Computed properties of LiTl4Br3I2 (C2/m)

LiTl4Br3I2 was derived from Tl5Br3I2 (C2/m) by replacing 20% of the Tl by In in an ordered pattern, then replacing In by Li.

Method
The geometry is from r2SCAN (our DFT code, 500 eV cutoff) under symmetry constraints. Values from the hybrid HSE06 (our DFT code) and PBEsol (our DFT code) follow a separate relaxation.

Computing times, on virtual CPUs of a shared AMD EPYC server
Method | k-points | One run
r2SCAN (our DFT code) | 6×6×6 | 75 s on 2 CPUs
PBEsol (our DFT code) | 6×6×6 | 91 s on 1 CPU
DD-RSH-CAM+SOC (our DFT code) | 3×3×3 | 3.7 min on 6 CPUs
HSE06 (our DFT code) | 4×4×4 | 59 s on 4 CPUs
HSE06 (VASP) | 3×3×3 | not given
One run is the wall time to compute the 10-atom cell from scratch, at fixed geometry with those k-points, plus any analysis of its bands, orbitals and charges, which differs between methods. One run of DD-RSH-CAM+SOC (our DFT code) leaves out the run for its permittivity. Semilocal runs correct the energies, forces and stresses of HSE06 (our DFT code) for a coarse k-mesh, and a single run's time leaves them out.

A machine-learned potential finds that this structure, once disturbed, distorts and gains at least 11 meV per atom. Spin-orbit coupling is left out of the properties listed below, though the crystal holds I and Tl. The formation energy's elemental references include the Br2 molecule and the I2 molecule. The HSE06 k-mesh is coarse, which can put its gap about 0.05 eV off.

Properties
Band gap (eV): r2SCAN gives 2.80, HSE06 gives 3.27, PBEsol gives 2.18
Formation energy (eV/atom): r2SCAN gives −1.094, HSE06 gives −1.011, PBEsol gives −0.941
Volume per atom (Å³): r2SCAN gives 37.07, HSE06 gives 39.05, PBEsol gives 34.68
Bulk modulus (GPa): HSE06 gives 10, PBEsol gives 14

In r2SCAN the gap is indirect; the valence edge is mainly I p and Tl s; the conduction edge is mainly Tl p.

Stability
At 0 K, r2SCAN finds it unstable, with imaginary vibration at the zone centre (down to 121i cm⁻¹).

Structure
The crystal is monoclinic (C2/m). Its primitive cell in POSCAR format:
LiTl4Br3I2
1.0
0 -4.7115 0
-8.0934 2.3558 -0.2547
-1.5689 2.3558 -9.7706
Br I Li Tl
3 2 1 4
Direct
0.5 0.5 0.5
0.9057 0.6951 0.1162
0.0943 0.3049 0.8838
0.6557 0.0752 0.2363
0.3443 0.9248 0.7637
0 0 0
0.895 0.2045 0.5855
0.105 0.7955 0.4145
0.6997 0.5895 0.8099
0.3003 0.4105 0.1901